Relaxed structures: BaLa2HfO6

In BaLa2HfO6, a fraction x of the La atoms was replaced by Sc. Every composition used one cell of 10 atoms with 2 of these sites, and the atoms and the lattice relaxed.

BaLa2HfO6 (R3), relaxed in r2SCAN (our DFT code):
{"group": "R3", "cell": {"a": 6.105, "c": 15.71}, "sites": [["Ba", "3a", 0, 0, 0.9876], ["Hf", "3a", 0, 0, 0.5135], ["La", "3a", 0, 0, 0.2182], ["La", "3a", 0, 0, 0.7266], ["O", "9b", 0.0425, 0.3501, 0.1199], ["O", "9b", 0.0915, 0.6994, 0.2728]]}

BaLa2HfO6 (R3), relaxed in OFR2 (VASP):
{"group": "R3", "cell": {"a": 6.06, "c": 15.523}, "sites": [["Ba", "3a", 0, 0, 0.0126], ["Hf", "3a", 0, 0, 0.4867], ["La", "3a", 0, 0, 0.2729], ["La", "3a", 0, 0, 0.7816], ["O", "9b", 0.0152, 0.376, 0.2139], ["O", "9b", 0.0327, 0.7582, 0.3936]]}

BaLa2HfO6 (R3), relaxed in r2SCAN+D3(BJ) (our DFT code):
{"group": "R3", "cell": {"a": 6.096, "c": 15.591}, "sites": [["Ba", "3a", 0, 0, 0.9877], ["Hf", "3a", 0, 0, 0.5131], ["La", "3a", 0, 0, 0.2191], ["La", "3a", 0, 0, 0.7272], ["O", "9b", 0.0432, 0.3492, 0.1193], ["O", "9b", 0.0912, 0.6986, 0.2729]]}

BaLaScHfO6 (R3), relaxed in PBEsol (our DFT code):
{"group": "R3", "cell": {"a": 5.674, "c": 15.991}, "sites": [["Ba", "3a", 0, 0, 0.0187], ["Hf", "3a", 0, 0, 0.4823], ["La", "3a", 0, 0, 0.274], ["O", "9b", 0.0191, 0.5739, 0.0602], ["O", "9b", 0.0429, 0.3425, 0.5427], ["Sc", "3a", 0, 0, 0.7926]]}

BaLaScHfO6 (R3), relaxed in OFR2 (VASP):
{"group": "R3", "cell": {"a": 5.673, "c": 15.983}, "sites": [["Ba", "3a", 0, 0, 0.9813], ["Hf", "3a", 0, 0, 0.518], ["La", "3a", 0, 0, 0.7263], ["O", "9b", 0.0075, 0.3758, 0.7906], ["O", "9b", 0.1122, 0.7588, 0.273], ["Sc", "3a", 0, 0, 0.2074]]}

BaLaScHfO6 (R3), relaxed in r2SCAN+D3(BJ) (our DFT code):
{"group": "R3", "cell": {"a": 5.691, "c": 16.076}, "sites": [["Ba", "3a", 0, 0, 0.9812], ["Hf", "3a", 0, 0, 0.518], ["La", "3a", 0, 0, 0.7263], ["O", "9b", 0.008, 0.3759, 0.7909], ["O", "9b", 0.1123, 0.76, 0.2726], ["Sc", "3a", 0, 0, 0.2074]]}

BaSc2HfO6 (R3), relaxed in PBEsol (our DFT code):
{"group": "R3", "cell": {"a": 5.564, "c": 14.681}, "sites": [["Ba", "3a", 0, 0, 0.9724], ["Hf", "3a", 0, 0, 0.511], ["O", "9b", 0.0026, 0.3476, 0.4572], ["O", "9b", 0.1311, 0.7732, 0.2801], ["Sc", "3a", 0, 0, 0.2098], ["Sc", "3a", 0, 0, 0.7188]]}

BaSc2HfO6 (R3), relaxed in OFR2 (VASP):
{"group": "R3", "cell": {"a": 5.568, "c": 14.706}, "sites": [["Ba", "3a", 0, 0, 0.9727], ["Hf", "3a", 0, 0, 0.5115], ["O", "9b", 0.0026, 0.3456, 0.4571], ["O", "9b", 0.1306, 0.7721, 0.2798], ["Sc", "3a", 0, 0, 0.2096], ["Sc", "3a", 0, 0, 0.7191]]}

BaSc2HfO6 (R3), relaxed in r2SCAN+D3(BJ) (our DFT code):
{"group": "R3", "cell": {"a": 5.578, "c": 14.726}, "sites": [["Ba", "3a", 0, 0, 0.9725], ["Hf", "3a", 0, 0, 0.5111], ["O", "9b", 0.0034, 0.3475, 0.4573], ["O", "9b", 0.1318, 0.7739, 0.2799], ["Sc", "3a", 0, 0, 0.2098], ["Sc", "3a", 0, 0, 0.7188]]}
